Relaxed structures: GaAlAs2

One point defect at a time was put into GaAlAs2: Al vacancy (site 3 of 3); Al-on-As antisite (site 5 of 6); H interstitial. The perfect cell has 36 atoms. Its lattice was held, and the atoms relaxed.

A neutral Al vacancy (site 3 of 3) in GaAlAs2 (P3m1), 36-atom cell, relaxed in PBEsol (GPAW):
{"group": "P31m", "cell": {"a": 6.946, "c": 19.808}, "sites": [["Al", "2b", "1/3", "2/3", 0.6632], ["Al", "3c", 0, 0.3293, 0.5061], ["Al", "3c", 0, 0.3349, 0.167], ["As", "1a", 0, 0, 0.1262], ["As", "1a", 0, 0, 0.459], ["As", "1a", 0, 0, 0.7746], ["As", "2b", "1/3", "2/3", 0.1239], ["As", "2b", "1/3", "2/3", 0.4632], ["As", "2b", "1/3", "2/3", 0.7895], ["As", "3c", 0, 0.2985, 0.6306], ["As", "3c", 0, 0.3306, 0.9556], ["As", "3c", 0, 0.3352, 0.2927], ["Ga", "1a", 0, 0, 0.0008], ["Ga", "1a", 0, 0, 0.3347], ["Ga", "2b", "1/3", "2/3", 0.3377], ["Ga", "2b", "1/3", "2/3", 0.9979], ["Ga", "3c", 0, 0.3217, 0.829]]}

A neutral Al-on-As antisite (site 5 of 6) in GaAlAs2 (P3m1), 36-atom cell, spin-polarized, relaxed in PBEsol (GPAW):
{"group": "P31m", "cell": {"a": 6.946, "c": 19.808}, "sites": [["Al", "1a", 0, 0, 0.6586], ["Al", "1a", 0, 0, 0.7849], ["Al", "2b", "1/3", "2/3", 0.6659], ["Al", "3c", 0, 0.3318, 0.1677], ["Al", "3c", 0, 0.3366, 0.4981], ["As", "1a", 0, 0, 0.1258], ["As", "1a", 0, 0, 0.4595], ["As", "2b", "1/3", "2/3", 0.1279], ["As", "2b", "1/3", "2/3", 0.4565], ["As", "2b", "1/3", "2/3", 0.7919], ["As", "3c", 0, 0.3318, 0.2917], ["As", "3c", 0, 0.3362, 0.961], ["As", "3c", 0, 0.3384, 0.622], ["Ga", "1a", 0, 0, 0.0014], ["Ga", "1a", 0, 0, 0.3352], ["Ga", "2b", "1/3", "2/3", 0.0039], ["Ga", "2b", "1/3", "2/3", 0.3327], ["Ga", "3c", 0, 0.3313, 0.8372]]}

A neutral H interstitial in GaAlAs2 (P3m1), 36-atom cell, spin-polarized, relaxed in PBEsol (GPAW):
37
Lattice="0 6.9462 0 -6.0156 -3.4731 0 0 0 19.8083" pbc="T T T"
Ga -6.007 -1.259 0.083
Ga -2.08 -1.114 0.083
Ga -3.657 2.51 0.141
As -5.975 -1.153 2.533
As -1.972 -1.139 2.533
As -3.942 2.346 2.566
Al -5.977 1.171 3.313
Al -1.954 1.17 3.378
Al -3.966 4.655 3.378
As -3.984 -2.301 5.828
As -5.988 1.164 5.779
As -1.971 1.159 5.828
Ga -3.99 2.318 6.629
Ga -5.99 -1.141 6.65
Ga -1.969 5.788 6.65
As -6.009 -1.157 9.115
As -4.01 2.306 9.092
As -1.993 5.78 9.115
Al -6.006 1.154 9.931
Al -2.007 1.156 9.908
Al -4.004 4.616 9.908
As -2.034 1.149 12.371
As -4.024 4.596 12.371
As -0.011 4.615 12.395
Al -2.032 -1.168 13.169
Al -4.029 2.295 13.234
Al -0.014 2.284 13.169
As -2.051 -1.159 15.628
As -0.016 2.262 15.628
As -4.051 2.283 15.716
Ga -0.085 4.572 16.418
Ga -2.016 1.145 16.491
Ga -4.019 4.614 16.491
As -0.419 4.38 18.851
As -4.008 -2.25 18.961
As -1.939 1.113 18.961
H -5.076 1.691 19.296
